Trigonal Na2RhO2F from first principles

Na2RhO2F was derived from Li2RhO2F (P-3m1) by replacing Li by Na.

Structure relaxed by r2SCAN in the program VASP. Also run on that structure: the hybrid HSE06 (VASP).

Computing times, on virtual CPUs of a shared Intel Xeon server
Method | k-points | One run
r2SCAN (VASP) | 8×8×3 | not given
rSCAN (GPAW) | 8×8×3 | 2.1 min on 2 CPUs
HSE06 (VASP) | 5×5×2 | not given
RPA@r2SCAN (VASP) | n/a | not given
HSE06+BSE (VASP) | 10×10×4 | not given
PBEsol+DMFT (w2dynamics) | 20×20×8 | not given
One run is the wall time to compute the 6-atom cell from scratch, at fixed geometry with those k-points, plus any analysis of its bands, orbitals and charges, which differs between methods. The time of a method with +BSE in its name includes its semilocal bands and screening, but not the run whose gap it borrows. The RPA's time for a cell covers about twenty starts of its program, on the primitive cell and several k-meshes, which count as one run. DMFT's k-points and times are for primitive cells, which can have fewer atoms, and one run covers its bands and all the iterations of its loop.

For the thermal conductivity, force constants were fitted to randomly displaced supercells, with k-meshes of their own, for the phonons' Boltzmann equation with three-phonon, four-phonon and isotope scattering. The crystal is perfect, ordered and at its 0 K volume, and conduction and scattering by electrons are left out. With r2SCAN or PBEsol, half of about 90 measured crystals came within a fifth and nine in ten within a factor of 2, not counting the softest and most anharmonic, for which no value is given. Where no program gave Born charges under r2SCAN, PBEsol's were used, which in eleven tests changed a value by up to 4%. A learned potential lacks long-range dipole forces, and is typically 10 to 25% from DFT.

The crystal is trigonal (P-3m1). Its primitive cell in JSON:
{"lattice_angstrom": [[3.1385, 0.0, 0.0], [-1.5693, 2.718, 0.0], [0.0, 0.0, 7.772]], "species": ["Na", "Na", "O", "O", "F", "Rh"], "fractional": [[0.3333, 0.6667, 0.3257], [0.6667, 0.3333, 0.6743], [0.3333, 0.6667, 0.8691], [0.6667, 0.3333, 0.1309], [0.0, 0.0, 0.5], [0.0, 0.0, 0.0]]}

Band gap (eV): r2SCAN gives 1.90, HSE06 gives 3.46
Formation energy (eV/atom): r2SCAN gives −1.923
Volume per atom (Å³): r2SCAN gives 11.05
Mean lattice thermal conductivity at 300 K (W/(m K)): r2SCAN gives 20.2

In r2SCAN the gap is indirect; the valence edge is mainly Rh d and O p; the conduction edge is mainly Rh d. Dynamical mean-field theory (PBEsol+DMFT in w2dynamics; U = 4.5 eV and J = 0.67 eV on Rh d; a static U of 12 eV on F p and 8 eV on O p) describes the paramagnet at 600 K. Such results depend on U and J, and a gap is typically 0.6 eV off. The paramagnet is an insulator, whose states are 74% Rh d just below the gap and 72% just above. It has a gap of about 1.9 eV and no large unscreened d moment. Excitons were added by the Bethe-Salpeter equation (HSE06+BSE, in VASP), on r2SCAN bands moved rigidly to the gap of HSE06. In tests, such excitons' binding energies lay 10 to 90% above those of published calculations. The ions are held still. In a polar crystal their screening weakens the real binding, at times severalfold if it is well under 1 eV. HSE06's gap is often 1 to 3 eV too narrow in a wide-gap crystal, and about 1 eV in a thin film, which puts the excitons too low by as much, and an index up to 15% too high. In HSE06+BSE, the lowest direct exciton's binding energy is 1.75 eV and the lowest bright exciton's energy is 2.90 eV. The binding energy counts from the smallest direct gap, and that exciton is dark or weak.

At 0 K, PBEsol in the program Quantum ESPRESSO finds no imaginary vibration at the zone centre. The RPA's numerical error is about 5 meV per atom in a crystal with a clear gap and 15 in one without, or at times three times that, so it doesn't resolve smaller differences. In RPA@r2SCAN (VASP), at the r2SCAN geometry, this crystal's formation energy from the elements is −1.876 eV/atom.